Relaxed structures: Cs2NiRhS4

A uniaxial stress strained Cs2NiRhS4 along [010]. Positive strain is tensile. Indices refer to the conventional cell of the ordered crystal (P2/c). On the hexagonal axes of the simpler crystal in which Ni and Rh aren't told apart, [010] is of the type <11-20>. The atoms and the rest of the lattice relaxed, so that the only stress is the imposed one.

Cs2NiRhS4 (P2/c), spin-polarized, relaxed in r2SCAN:
{"group": "P2/c", "cell": {"a": 7.744, "b": 7.444, "c": 6.4, "beta": 105.21}, "sites": [["Cs", "2e", 0, 0.1238, 0.75], ["Cs", "2e", 0, 0.3733, 0.25], ["Ni", "2f", 0.5, 0.3728, 0.75], ["Rh", "2f", 0.5, 0.1258, 0.25], ["S", "4g", 0.3469, 0.1216, 0.5342], ["S", "4g", 0.3511, 0.3724, 0.0255]]}

Cs2NiRhS4 (P2/c), spin-polarized, relaxed in PBEsol:
{"group": "P2/c", "cell": {"a": 7.51, "b": 7.37, "c": 6.366, "beta": 105.94}, "sites": [["Cs", "2e", 0, 0.1241, 0.75], ["Cs", "2e", 0, 0.3734, 0.25], ["Ni", "2f", 0.5, 0.3743, 0.75], ["Rh", "2f", 0.5, 0.1272, 0.25], ["S", "4g", 0.3498, 0.1247, 0.5359], ["S", "4g", 0.3533, 0.3765, 0.0286]]}

Cs2NiRhS4 (P2/c), spin-polarized, relaxed in HSE06:
{"group": "P2/c", "cell": {"a": 7.707, "b": 7.439, "c": 6.418, "beta": 104.89}, "sites": [["Cs", "2e", 0, 0.1232, 0.75], ["Cs", "2e", 0, 0.3732, 0.25], ["Ni", "2f", 0.5, 0.3715, 0.75], ["Rh", "2f", 0.5, 0.1238, 0.25], ["S", "4g", 0.3463, 0.1194, 0.533], ["S", "4g", 0.3513, 0.3687, 0.0257]]}

Cs2NiRhS4 (P2/c), spin-polarized, relaxed in HSE12:
{"group": "P2/c", "cell": {"a": 7.717, "b": 7.42, "c": 6.431, "beta": 104.88}, "sites": [["Cs", "2e", 0, 0.1233, 0.75], ["Cs", "2e", 0, 0.3731, 0.25], ["Ni", "2f", 0.5, 0.3713, 0.75], ["Rh", "2f", 0.5, 0.1236, 0.25], ["S", "4g", 0.3458, 0.1189, 0.532], ["S", "4g", 0.3497, 0.3682, 0.0274]]}

Cs2NiRhS4 (P2/c), -1% uniaxial strain along [010], spin-polarized, relaxed in r2SCAN:
{"group": "P2/c", "cell": {"a": 7.752, "b": 7.371, "c": 6.417, "beta": 104.95}, "sites": [["Cs", "2e", 0, 0.1239, 0.75], ["Cs", "2e", 0, 0.3735, 0.25], ["Ni", "2f", 0.5, 0.3732, 0.75], ["Rh", "2f", 0.5, 0.1261, 0.25], ["S", "4g", 0.3468, 0.1221, 0.5345], ["S", "4g", 0.3507, 0.3731, 0.0263]]}

Cs2NiRhS4 (P2/c), -1% uniaxial strain along [010], spin-polarized, relaxed in PBEsol:
{"group": "P2/c", "cell": {"a": 7.52, "b": 7.296, "c": 6.385, "beta": 105.71}, "sites": [["Cs", "2e", 0, 0.1243, 0.75], ["Cs", "2e", 0, 0.3734, 0.25], ["Ni", "2f", 0.5, 0.3746, 0.75], ["Rh", "2f", 0.5, 0.1275, 0.25], ["S", "4g", 0.3498, 0.1253, 0.536], ["S", "4g", 0.3526, 0.3773, 0.0294]]}

Cs2NiRhS4 (P2/c), -1% uniaxial strain along [010], spin-polarized, relaxed in HSE06:
{"group": "P2/c", "cell": {"a": 7.712, "b": 7.364, "c": 6.432, "beta": 104.66}, "sites": [["Cs", "2e", 0, 0.1233, 0.75], ["Cs", "2e", 0, 0.3734, 0.25], ["Ni", "2f", 0.5, 0.3721, 0.75], ["Rh", "2f", 0.5, 0.1241, 0.25], ["S", "4g", 0.3461, 0.1197, 0.5331], ["S", "4g", 0.3509, 0.3693, 0.0263]]}

Cs2NiRhS4 (P2/c), -1% uniaxial strain along [010], spin-polarized, relaxed in HSE12:
{"group": "P2/c", "cell": {"a": 7.719, "b": 7.349, "c": 6.447, "beta": 104.58}, "sites": [["Cs", "2e", 0, 0.1235, 0.75], ["Cs", "2e", 0, 0.3733, 0.25], ["Ni", "2f", 0.5, 0.3718, 0.75], ["Rh", "2f", 0.5, 0.1241, 0.25], ["S", "4g", 0.3455, 0.1191, 0.5322], ["S", "4g", 0.3497, 0.3689, 0.0278]]}

Cs2NiRhS4 (P2/c), -2% uniaxial strain along [010], spin-polarized, relaxed in r2SCAN:
{"group": "P2/c", "cell": {"a": 7.759, "b": 7.297, "c": 6.435, "beta": 104.72}, "sites": [["Cs", "2e", 0, 0.1241, 0.75], ["Cs", "2e", 0, 0.3736, 0.25], ["Ni", "2f", 0.5, 0.3736, 0.75], ["Rh", "2f", 0.5, 0.1264, 0.25], ["S", "4g", 0.3467, 0.1226, 0.5346], ["S", "4g", 0.3501, 0.3737, 0.027]]}

Cs2NiRhS4 (P2/c), -2% uniaxial strain along [010], spin-polarized, relaxed in PBEsol:
{"group": "P2/c", "cell": {"a": 7.53, "b": 7.222, "c": 6.406, "beta": 105.45}, "sites": [["Cs", "2e", 0, 0.1244, 0.75], ["Cs", "2e", 0, 0.3735, 0.25], ["Ni", "2f", 0.5, 0.375, 0.75], ["Rh", "2f", 0.5, 0.1277, 0.25], ["S", "4g", 0.3497, 0.1259, 0.5362], ["S", "4g", 0.3518, 0.378, 0.0302]]}

Cs2NiRhS4 (P2/c), -2% uniaxial strain along [010], spin-polarized, relaxed in HSE06:
{"group": "P2/c", "cell": {"a": 7.715, "b": 7.29, "c": 6.45, "beta": 104.34}, "sites": [["Cs", "2e", 0, 0.1238, 0.75], ["Cs", "2e", 0, 0.3732, 0.25], ["Ni", "2f", 0.5, 0.3722, 0.75], ["Rh", "2f", 0.5, 0.1247, 0.25], ["S", "4g", 0.3458, 0.1202, 0.5332], ["S", "4g", 0.3507, 0.37, 0.0263]]}

Cs2NiRhS4 (P2/c), -2% uniaxial strain along [010], spin-polarized, relaxed in HSE12:
{"group": "P2/c", "cell": {"a": 7.721, "b": 7.275, "c": 6.466, "beta": 104.3}, "sites": [["Cs", "2e", 0, 0.1241, 0.75], ["Cs", "2e", 0, 0.373, 0.25], ["Ni", "2f", 0.5, 0.3718, 0.75], ["Rh", "2f", 0.5, 0.1248, 0.25], ["S", "4g", 0.3452, 0.1194, 0.5322], ["S", "4g", 0.3495, 0.3696, 0.028]]}

Cs2NiRhS4 (P2/c), -3% uniaxial strain along [010], spin-polarized, relaxed in r2SCAN:
{"group": "P2/c", "cell": {"a": 7.77, "b": 7.222, "c": 6.455, "beta": 104.5}, "sites": [["Cs", "2e", 0, 0.1242, 0.75], ["Cs", "2e", 0, 0.3738, 0.25], ["Ni", "2f", 0.5, 0.374, 0.75], ["Rh", "2f", 0.5, 0.1267, 0.25], ["S", "4g", 0.3467, 0.1232, 0.5347], ["S", "4g", 0.3495, 0.3745, 0.0281]]}

Cs2NiRhS4 (P2/c), -3% uniaxial strain along [010], spin-polarized, relaxed in PBEsol:
{"group": "P2/c", "cell": {"a": 7.543, "b": 7.148, "c": 6.428, "beta": 105.25}, "sites": [["Cs", "2e", 0, 0.1246, 0.75], ["Cs", "2e", 0, 0.3736, 0.25], ["Ni", "2f", 0.5, 0.3753, 0.75], ["Rh", "2f", 0.5, 0.1279, 0.25], ["S", "4g", 0.3497, 0.1266, 0.5361], ["S", "4g", 0.351, 0.3788, 0.0312]]}

Cs2NiRhS4 (P2/c), -3% uniaxial strain along [010], spin-polarized, relaxed in HSE06:
{"group": "P2/c", "cell": {"a": 7.72, "b": 7.215, "c": 6.467, "beta": 104.05}, "sites": [["Cs", "2e", 0, 0.1239, 0.75], ["Cs", "2e", 0, 0.3733, 0.25], ["Ni", "2f", 0.5, 0.3725, 0.75], ["Rh", "2f", 0.5, 0.1251, 0.25], ["S", "4g", 0.3455, 0.1205, 0.5333], ["S", "4g", 0.3504, 0.3706, 0.0266]]}

Cs2NiRhS4 (P2/c), -3% uniaxial strain along [010], spin-polarized, relaxed in HSE12:
{"group": "P2/c", "cell": {"a": 7.724, "b": 7.2, "c": 6.487, "beta": 104.02}, "sites": [["Cs", "2e", 0, 0.1244, 0.75], ["Cs", "2e", 0, 0.373, 0.25], ["Ni", "2f", 0.5, 0.3719, 0.75], ["Rh", "2f", 0.5, 0.1255, 0.25], ["S", "4g", 0.3449, 0.1197, 0.5323], ["S", "4g", 0.3493, 0.3705, 0.0286]]}

Cs2NiRhS4 (P2/c), -3% uniaxial strain along [010], other dimensions held, spin-polarized, relaxed in r2SCAN:
{"group": "P2/c", "cell": {"a": 7.743, "b": 7.222, "c": 6.399, "beta": 105.18}, "sites": [["Cs", "2e", 0, 0.1243, 0.75], ["Cs", "2e", 0, 0.3736, 0.25], ["Ni", "2f", 0.5, 0.3741, 0.75], ["Rh", "2f", 0.5, 0.1269, 0.25], ["S", "4g", 0.3459, 0.1234, 0.5335], ["S", "4g", 0.3487, 0.375, 0.0263]]}

Cs2NiRhS4 (P2/c), -3% uniaxial strain along [010], other dimensions held, spin-polarized, relaxed in PBEsol:
{"group": "P2/c", "cell": {"a": 7.51, "b": 7.148, "c": 6.366, "beta": 105.94}, "sites": [["Cs", "2e", 0, 0.1247, 0.75], ["Cs", "2e", 0, 0.3735, 0.25], ["Ni", "2f", 0.5, 0.3754, 0.75], ["Rh", "2f", 0.5, 0.1282, 0.25], ["S", "4g", 0.3488, 0.1269, 0.535], ["S", "4g", 0.3498, 0.3793, 0.0297]]}

Cs2NiRhS4 (P2/c), -3% uniaxial strain along [010], other dimensions held, spin-polarized, relaxed in HSE06:
{"group": "P2/c", "cell": {"a": 7.707, "b": 7.215, "c": 6.419, "beta": 104.88}, "sites": [["Cs", "2e", 0, 0.1239, 0.75], ["Cs", "2e", 0, 0.3732, 0.25], ["Ni", "2f", 0.5, 0.3727, 0.75], ["Rh", "2f", 0.5, 0.1253, 0.25], ["S", "4g", 0.3448, 0.1207, 0.5317], ["S", "4g", 0.3498, 0.371, 0.0243]]}

Cs2NiRhS4 (P2/c), -3% uniaxial strain along [010], other dimensions held, spin-polarized, relaxed in HSE12:
{"group": "P2/c", "cell": {"a": 7.714, "b": 7.2, "c": 6.432, "beta": 104.81}, "sites": [["Cs", "2e", 0, 0.1243, 0.75], ["Cs", "2e", 0, 0.373, 0.25], ["Ni", "2f", 0.5, 0.3722, 0.75], ["Rh", "2f", 0.5, 0.1254, 0.25], ["S", "4g", 0.3442, 0.12, 0.5307], ["S", "4g", 0.3486, 0.3707, 0.026]]}
